Relaxed structures: VAl

In VAl, a fraction x of the V atoms was replaced by Nb. Every composition used one cell of 6 atoms with 3 of these sites, and the atoms and the lattice relaxed.

VAl (Cmmm), relaxed in optB88-vdW (VASP):
{"group": "Cmmm", "cell": {"a": 3.566, "b": 3.928, "c": 4.05}, "sites": [["Al", "2c", 0, 0.5, 0.5], ["V", "2a", 0, 0, 0]]}

VAl (started in Cmmm), relaxed in SCAN+rVV10 (VASP):
{"group": "C2/m", "cell": {"a": 3.551, "b": 3.902, "c": 4.021, "beta": 90.05}, "sites": [["Al", "2d", 0, 0.5, 0.5], ["V", "2a", 0, 0, 0]]}

VAl (Cmmm), relaxed in r2SCAN+SOC (our DFT code):
{"group": "Cmmm", "cell": {"a": 3.561, "b": 3.906, "c": 4.035}, "sites": [["Al", "2c", 0, 0.5, 0.5], ["V", "2a", 0, 0, 0]]}

VAl (Cmmm), relaxed in HSE06 (our DFT code):
{"group": "Cmmm", "cell": {"a": 3.586, "b": 3.857, "c": 4.031}, "sites": [["Al", "2c", 0, 0.5, 0.5], ["V", "2a", 0, 0, 0]]}

NbV2Al3 (C2/m), relaxed in PBEsol (our DFT code):
{"group": "C2/m", "cell": {"a": 8.974, "b": 3.955, "c": 5.475, "beta": 114.62}, "sites": [["Al", "2c", 0, 0, 0.5], ["Al", "4i", 0.1632, 0.5, 0.8282], ["Nb", "2a", 0, 0, 0], ["V", "4i", 0.1759, 0.5, 0.344]]}

NbV2Al3 (C2/m), relaxed in optB88-vdW (VASP):
{"group": "C2/m", "cell": {"a": 9.056, "b": 3.918, "c": 5.565, "beta": 113.12}, "sites": [["Al", "2c", 0, 0, 0.5], ["Al", "4i", 0.1636, 0.5, 0.828], ["Nb", "2a", 0, 0, 0], ["V", "4i", 0.1775, 0.5, 0.3457]]}

NbV2Al3 (C2/m), relaxed in SCAN+rVV10 (VASP):
{"group": "C2/m", "cell": {"a": 8.99, "b": 3.873, "c": 5.534, "beta": 112.74}, "sites": [["Al", "2c", 0, 0, 0.5], ["Al", "4i", 0.1638, 0.5, 0.8277], ["Nb", "2a", 0, 0, 0], ["V", "4i", 0.1766, 0.5, 0.3439]]}

NbV2Al3 (C2/m), relaxed in r2SCAN+SOC (our DFT code):
{"group": "C2/m", "cell": {"a": 9.021, "b": 3.865, "c": 5.568, "beta": 112.36}, "sites": [["Al", "2c", 0, 0, 0.5], ["Al", "4i", 0.1641, 0.5, 0.828], ["Nb", "2a", 0, 0, 0], ["V", "4i", 0.177, 0.5, 0.3444]]}

NbV2Al3 (C2/m), relaxed in HSE06 (our DFT code):
{"group": "C2/m", "cell": {"a": 9.012, "b": 3.865, "c": 5.549, "beta": 112.6}, "sites": [["Al", "2c", 0, 0, 0.5], ["Al", "4i", 0.1639, 0.5, 0.828], ["Nb", "2a", 0, 0, 0], ["V", "4i", 0.1779, 0.5, 0.3449]]}

Nb2VAl3 (C2/m), relaxed in PBEsol (our DFT code):
{"group": "C2/m", "cell": {"a": 9.299, "b": 3.661, "c": 5.83, "beta": 109.67}, "sites": [["Al", "2a", 0, 0, 0], ["Al", "4i", 0.1673, 0.5, 0.3372], ["Nb", "4i", 0.1606, 0.5, 0.8264], ["V", "2c", 0, 0, 0.5]]}

Nb2VAl3 (C2/m), relaxed in SCAN+rVV10 (VASP):
{"group": "C2/m", "cell": {"a": 9.242, "b": 3.744, "c": 5.785, "beta": 109.94}, "sites": [["Al", "2a", 0, 0, 0], ["Al", "4i", 0.1684, 0.5, 0.3375], ["Nb", "4i", 0.1596, 0.5, 0.8257], ["V", "2c", 0, 0, 0.5]]}

Nb2VAl3 (C2/m), relaxed in HSE06 (our DFT code):
{"group": "C2/m", "cell": {"a": 9.275, "b": 3.729, "c": 5.808, "beta": 109.97}, "sites": [["Al", "2a", 0, 0, 0], ["Al", "4i", 0.1682, 0.5, 0.3373], ["Nb", "4i", 0.1591, 0.5, 0.8253], ["V", "2c", 0, 0, 0.5]]}

NbAl (C2/m), relaxed in r2SCAN (our DFT code):
{"group": "C2/m", "cell": {"a": 3.734, "b": 4.214, "c": 4.239, "beta": 90.02}, "sites": [["Al", "2d", 0, 0.5, 0.5], ["Nb", "2a", 0, 0, 0]]}

NbAl (C2/m), relaxed in PBEsol (our DFT code):
{"group": "C2/m", "cell": {"a": 3.684, "b": 4.21, "c": 4.229, "beta": 90.01}, "sites": [["Al", "2d", 0, 0.5, 0.5], ["Nb", "2a", 0, 0, 0]]}

NbAl (C2/m), relaxed in SCAN+rVV10 (VASP):
{"group": "C2/m", "cell": {"a": 3.712, "b": 4.22, "c": 4.218, "beta": 90.03}, "sites": [["Al", "2d", 0, 0.5, 0.5], ["Nb", "2a", 0, 0, 0]]}

NbAl (C2/m), relaxed in r2SCAN+SOC (our DFT code):
{"group": "C2/m", "cell": {"a": 3.736, "b": 4.214, "c": 4.237, "beta": 90.02}, "sites": [["Al", "2d", 0, 0.5, 0.5], ["Nb", "2a", 0, 0, 0]]}

NbAl (C2/m), relaxed in HSE06 (our DFT code):
{"group": "C2/m", "cell": {"a": 3.722, "b": 4.211, "c": 4.227, "beta": 90.05}, "sites": [["Al", "2d", 0, 0.5, 0.5], ["Nb", "2a", 0, 0, 0]]}
